Relaxed structures: Cu3Ge

Biaxial strain was applied to Cu3Ge in the (001) plane. Positive strain is tensile. The atoms and the rest of the lattice relaxed, so that the only stress is the imposed one.

Cu3Ge (Pmmn), -1% biaxial strain in the (001) plane, relaxed in r2SCAN (VASP):
{"group": "Pmmn", "origin": 2, "cell": {"a": 4.137, "b": 5.184, "c": 4.584}, "sites": [["Cu", "2a", 0.25, 0.25, 0.1624], ["Cu", "4e", 0.25, 0.0014, 0.6619], ["Ge", "2b", 0.25, 0.75, 0.1744]]}

Cu3Ge (Pmmn), -1% biaxial strain in the (001) plane, relaxed in PBEsol (VASP):
{"group": "Pmmn", "origin": 2, "cell": {"a": 4.126, "b": 5.153, "c": 4.571}, "sites": [["Cu", "2a", 0.25, 0.25, 0.1651], ["Cu", "4e", 0.25, 0.0014, 0.6622], ["Ge", "2b", 0.25, 0.75, 0.1716]]}

Cu3Ge (Pmmn), +1% biaxial strain in the (001) plane, relaxed in r2SCAN (VASP):
{"group": "Pmmn", "origin": 2, "cell": {"a": 4.221, "b": 5.288, "c": 4.479}, "sites": [["Cu", "2a", 0.25, 0.25, 0.1654], ["Cu", "4e", 0.25, 0.0012, 0.6649], ["Ge", "2b", 0.25, 0.75, 0.1777]]}

Cu3Ge (Pmmn), +1% biaxial strain in the (001) plane, relaxed in PBEsol (VASP):
{"group": "Pmmn", "origin": 2, "cell": {"a": 4.209, "b": 5.258, "c": 4.467}, "sites": [["Cu", "2a", 0.25, 0.25, 0.1672], ["Cu", "4e", 0.25, 0.0013, 0.6649], ["Ge", "2b", 0.25, 0.75, 0.1753]]}

Cu3Ge (Pmmn), +2% biaxial strain in the (001) plane, relaxed in r2SCAN (VASP):
{"group": "Pmmn", "origin": 2, "cell": {"a": 4.263, "b": 5.341, "c": 4.43}, "sites": [["Cu", "2a", 0.25, 0.25, 0.1672], ["Cu", "4e", 0.25, 0.001, 0.6666], ["Ge", "2b", 0.25, 0.75, 0.179]]}

Cu3Ge (Pmmn), +2% biaxial strain in the (001) plane, relaxed in PBEsol (VASP):
{"group": "Pmmn", "origin": 2, "cell": {"a": 4.251, "b": 5.31, "c": 4.418}, "sites": [["Cu", "2a", 0.25, 0.25, 0.1687], ["Cu", "4e", 0.25, 0.001, 0.6663], ["Ge", "2b", 0.25, 0.75, 0.1765]]}

Cu3Ge (Pmmn), +2% biaxial strain in the (001) plane, other dimensions held, relaxed in r2SCAN (VASP):
{"group": "Pmmn", "origin": 2, "cell": {"a": 4.263, "b": 5.341, "c": 4.529}, "sites": [["Cu", "2a", 0.25, 0.25, 0.1652], ["Cu", "4e", 0.25, 0.0017, 0.6644], ["Ge", "2b", 0.25, 0.75, 0.1782]]}

Cu3Ge (Pmmn), +2% biaxial strain in the (001) plane, other dimensions held, relaxed in PBEsol (VASP):
{"group": "Pmmn", "origin": 2, "cell": {"a": 4.251, "b": 5.31, "c": 4.518}, "sites": [["Cu", "2a", 0.25, 0.25, 0.1674], ["Cu", "4e", 0.25, 0.0015, 0.6643], ["Ge", "2b", 0.25, 0.75, 0.1751]]}
